Crystal record: Eu3SrF4Br4 (P4mm)

The starting structure is that of Sr3CaF4Cl4 (P4mm), with Sr replaced by Eu, Cl replaced by Br, and Ca replaced by Sr.

Method
VASP relaxed the atoms and the lattice in PBE+U, with PBE PAW potentials (F, Br, Sr_sv, Eu), a 520 eV cutoff, Gaussian smearing of 0.05 eV, U = 6 eV on Eu f and 5×5×2 k-points along the computed cell's own vectors. The spins are collinear and spin–orbit coupling is left out, so no moment has an orbital part. An atom's moment is the part within a sphere round it, so the atoms' moments needn't add up to the cell's. In a test, a search of spin orders like the one below ended with antiparallel spins for three in four known antiferromagnets, and with parallel ones for seven in eight ferromagnets.

Computing times, on virtual CPUs of a shared server
Method | k-points | Work | Runs | Total CPU time
PBE+U (VASP) | 5×5×2 | 1 cell of 12 atoms, relaxed | 7 | 17 h
A total includes any relaxation, mostly from another method's geometry, and further runs for band edges, spin states, other properties or references, whose cells and meshes can differ.

The PBE+U formation energy is against the pure elements, each relaxed by the same method. It includes the fitted corrections of Wang et al. (2021) that the Materials Project uses: −0.462 eV for each F and −0.534 eV for each Br. In a test on known compounds, such values lay typically 0.05 eV per atom from measured enthalpies, and over 0.18 in one case of ten. It doesn't show whether the crystal is stable against other compounds.

Results
Net spin moment of the 12-atom cell: PBE+U gives 21.00 μB
Formation energy: PBE+U gives −3.352 eV/atom
Volume: PBE+U gives 22.60 Å³ per atom

In PBE+U the state given has parallel spins, and a gap at the computed k-points. Its spins started with sizes of 7 μB on Eu. The crystal was first relaxed from a start with parallel spins, and two other patterns of signs were then tried at that geometry. The first state is the one given. The nearest other had antiparallel spins that cancel, and lay within 1 meV per atom of Eu of it, above or below. So small a difference leaves the true order open. The relaxation kept the symmetry of the atoms and their starting spins. Any distortions of under 0.02 Å were then averaged out.

Structure
The crystal is tetragonal, P4mm (No. 99), with a = 4.247 Å, c = 15.036 Å. These and the sites are of the conventional cell, and the computed one has 12 atoms.

Element | Site | Position | Spin moment in PBE+U (μB)
F | 2c | 0, 1/2, 0.9994 | −0.02
F | 2c | 0, 1/2, 0.5002 | −0.01
Br | 1b | 1/2, 1/2, 0.1752 | −0.02
Br | 1b | 1/2, 1/2, 0.6760 | −0.02
Br | 1a | 0, 0, 0.3239 | 0.00
Br | 1a | 0, 0, 0.8234 | −0.02
Sr | 1b | 1/2, 1/2, 0.4082 | 0.00
Eu | 1b | 1/2, 1/2, 0.9058 | 6.74
Eu | 1a | 0, 0, 0.0936 | 6.74
Eu | 1a | 0, 0, 0.5944 | 6.74